Relaxed structures: Bi2RuTiO6

Hydrostatic pressure was applied to Bi2RuTiO6. The atoms and the lattice relaxed at each pressure.

Bi2RuTiO6 (R-3m), at 1.5 GPa, relaxed in r2SCAN (VASP):
{"group": "R-3m", "cell": {"a": 5.458, "c": 14.731}, "sites": [["Bi", "6c", 0, 0, 0.2191], ["O", "18h", 0.0166, 0.5083, 0.7626], ["Ru", "3a", 0, 0, 0], ["Ti", "3b", 0, 0, 0.5]]}

Bi2RuTiO6 (R-3m), at 1.5 GPa, relaxed in PBEsol (GPAW):
{"group": "R-3m", "cell": {"a": 5.402, "c": 14.562}, "sites": [["Bi", "6c", 0, 0, 0.2231], ["O", "18h", 0.0166, 0.5083, 0.76], ["Ru", "3a", 0, 0, 0], ["Ti", "3b", 0, 0, 0.5]]}

Bi2RuTiO6 (R-3m), at 3 GPa, relaxed in r2SCAN (VASP):
{"group": "R-3m", "cell": {"a": 5.434, "c": 14.692}, "sites": [["Bi", "6c", 0, 0, 0.2205], ["O", "18h", 0.0165, 0.5082, 0.7624], ["Ru", "3a", 0, 0, 0], ["Ti", "3b", 0, 0, 0.5]]}

Bi2RuTiO6 (R-3m), at 3 GPa, relaxed in PBEsol (GPAW):
{"group": "R-3m", "cell": {"a": 5.381, "c": 14.525}, "sites": [["Bi", "6c", 0, 0, 0.2243], ["O", "18h", 0.0163, 0.5081, 0.7598], ["Ru", "3a", 0, 0, 0], ["Ti", "3b", 0, 0, 0.5]]}

Bi2RuTiO6 (R-3m), at 4.5 GPa, relaxed in r2SCAN (VASP):
{"group": "R-3m", "cell": {"a": 5.412, "c": 14.654}, "sites": [["Bi", "6c", 0, 0, 0.2217], ["O", "18h", 0.0163, 0.5081, 0.7621], ["Ru", "3a", 0, 0, 0], ["Ti", "3b", 0, 0, 0.5]]}

Bi2RuTiO6 (R-3m), at 4.5 GPa, relaxed in PBEsol (GPAW):
{"group": "R-3m", "cell": {"a": 5.361, "c": 14.491}, "sites": [["Bi", "6c", 0, 0, 0.2255], ["O", "18h", 0.016, 0.508, 0.7596], ["Ru", "3a", 0, 0, 0], ["Ti", "3b", 0, 0, 0.5]]}

Bi2RuTiO6 (R-3m), at 6 GPa, relaxed in r2SCAN (VASP):
{"group": "R-3m", "cell": {"a": 5.39, "c": 14.62}, "sites": [["Bi", "6c", 0, 0, 0.2229], ["O", "18h", 0.0161, 0.508, 0.7619], ["Ru", "3a", 0, 0, 0], ["Ti", "3b", 0, 0, 0.5]]}

Bi2RuTiO6 (R-3m), at 6 GPa, relaxed in PBEsol (GPAW):
{"group": "R-3m", "cell": {"a": 5.342, "c": 14.458}, "sites": [["Bi", "6c", 0, 0, 0.2266], ["O", "18h", 0.0157, 0.5079, 0.7594], ["Ru", "3a", 0, 0, 0], ["Ti", "3b", 0, 0, 0.5]]}
